Relaxed structures: Pb3Ti2SnO9

Biaxial strain was applied to Pb3Ti2SnO9 in the (001) plane. Positive strain is tensile. Indices refer to the conventional cell of the ordered crystal (Pm). On the tetragonal axes of the simpler crystal in which Ti and Sn aren't told apart, (001) is of the type {101}. The atoms and the rest of the lattice relaxed, so that the only stress is the imposed one.

Pb3Ti2SnO9 (Pm), -2% biaxial strain in the (001) plane, relaxed in PBEsol (VASP):
{"group": "Pm", "cell": {"a": 5.601, "b": 3.88, "c": 9.044, "beta": 105.99}, "sites": [["O", "1a", 0.1754, 0, 0.3397], ["O", "1a", 0.4842, 0, 0.9823], ["O", "1a", 0.8394, 0, 0.66], ["O", "1b", 0.0102, 0.5, 0.5039], ["O", "1b", 0.1776, 0.5, 0.8349], ["O", "1b", 0.3299, 0.5, 0.1734], ["O", "1b", 0.5133, 0.5, 0.5028], ["O", "1b", 0.6707, 0.5, 0.8238], ["O", "1b", 0.8578, 0.5, 0.1776], ["Pb", "1a", 0.0514, 0, 0.0555], ["Pb", "1a", 0.4011, 0, 0.6913], ["Pb", "1a", 0.7391, 0, 0.3765], ["Sn", "1b", 0.5305, 0.5, 0.0161], ["Ti", "1b", 0.2145, 0.5, 0.3611], ["Ti", "1b", 0.8853, 0.5, 0.6912]]}

Pb3Ti2SnO9 (Pm), -1% biaxial strain in the (001) plane, relaxed in PBEsol (VASP):
{"group": "Pm", "cell": {"a": 5.658, "b": 3.92, "c": 8.971, "beta": 106.07}, "sites": [["O", "1a", 0.1731, 0, 0.3411], ["O", "1a", 0.4841, 0, 0.9853], ["O", "1a", 0.8386, 0, 0.6616], ["O", "1b", 0.0078, 0.5, 0.504], ["O", "1b", 0.1766, 0.5, 0.8362], ["O", "1b", 0.326, 0.5, 0.1724], ["O", "1b", 0.5104, 0.5, 0.5024], ["O", "1b", 0.6696, 0.5, 0.8235], ["O", "1b", 0.8559, 0.5, 0.1774], ["Pb", "1a", 0.0514, 0, 0.0537], ["Pb", "1a", 0.4092, 0, 0.6902], ["Pb", "1a", 0.7452, 0, 0.3752], ["Sn", "1b", 0.5294, 0.5, 0.0158], ["Ti", "1b", 0.2151, 0.5, 0.3602], ["Ti", "1b", 0.8879, 0.5, 0.6911]]}

Pb3Ti2SnO9 (Pm), +1% biaxial strain in the (001) plane, relaxed in PBEsol (VASP):
{"group": "Pm", "cell": {"a": 5.773, "b": 3.999, "c": 8.84, "beta": 106.15}, "sites": [["O", "1a", 0.17, 0, 0.3432], ["O", "1a", 0.4777, 0, 0.9926], ["O", "1a", 0.8382, 0, 0.6651], ["O", "1b", 0.0055, 0.5, 0.5052], ["O", "1b", 0.1743, 0.5, 0.8386], ["O", "1b", 0.3163, 0.5, 0.1691], ["O", "1b", 0.5035, 0.5, 0.5013], ["O", "1b", 0.6684, 0.5, 0.8236], ["O", "1b", 0.8493, 0.5, 0.1803], ["Pb", "1a", 0.0595, 0, 0.0484], ["Pb", "1a", 0.4241, 0, 0.6865], ["Pb", "1a", 0.7574, 0, 0.3703], ["Sn", "1b", 0.5292, 0.5, 0.0156], ["Ti", "1b", 0.2144, 0.5, 0.359], ["Ti", "1b", 0.8925, 0.5, 0.6914]]}

Pb3Ti2SnO9 (Pm), +2% biaxial strain in the (001) plane, relaxed in PBEsol (VASP):
{"group": "Pm", "cell": {"a": 5.827, "b": 4.038, "c": 8.783, "beta": 106.27}, "sites": [["O", "1a", 0.1684, 0, 0.3438], ["O", "1a", 0.4754, 0, 0.9959], ["O", "1a", 0.8386, 0, 0.6669], ["O", "1b", 0.005, 0.5, 0.5061], ["O", "1b", 0.1738, 0.5, 0.8397], ["O", "1b", 0.3119, 0.5, 0.1677], ["O", "1b", 0.5, 0.5, 0.5008], ["O", "1b", 0.6684, 0.5, 0.8239], ["O", "1b", 0.8455, 0.5, 0.1821], ["Pb", "1a", 0.0641, 0, 0.0457], ["Pb", "1a", 0.4309, 0, 0.6846], ["Pb", "1a", 0.7621, 0, 0.3675], ["Sn", "1b", 0.5285, 0.5, 0.0154], ["Ti", "1b", 0.2134, 0.5, 0.3586], ["Ti", "1b", 0.8943, 0.5, 0.6916]]}

Pb3Ti2SnO9 (Pm), +2% biaxial strain in the (001) plane, other dimensions held, relaxed in PBEsol (VASP):
{"group": "Pm", "cell": {"a": 5.83, "b": 4.038, "c": 8.918, "beta": 106.43}, "sites": [["O", "1a", 0.1671, 0, 0.3422], ["O", "1a", 0.4762, 0, 0.9925], ["O", "1a", 0.8382, 0, 0.6654], ["O", "1b", 0.0038, 0.5, 0.5054], ["O", "1b", 0.1739, 0.5, 0.8381], ["O", "1b", 0.314, 0.5, 0.1686], ["O", "1b", 0.4982, 0.5, 0.4999], ["O", "1b", 0.6684, 0.5, 0.8232], ["O", "1b", 0.8457, 0.5, 0.1797], ["Pb", "1a", 0.0625, 0, 0.051], ["Pb", "1a", 0.4327, 0, 0.6879], ["Pb", "1a", 0.7628, 0, 0.3711], ["Sn", "1b", 0.5279, 0.5, 0.015], ["Ti", "1b", 0.2136, 0.5, 0.3585], ["Ti", "1b", 0.8954, 0.5, 0.6918]]}
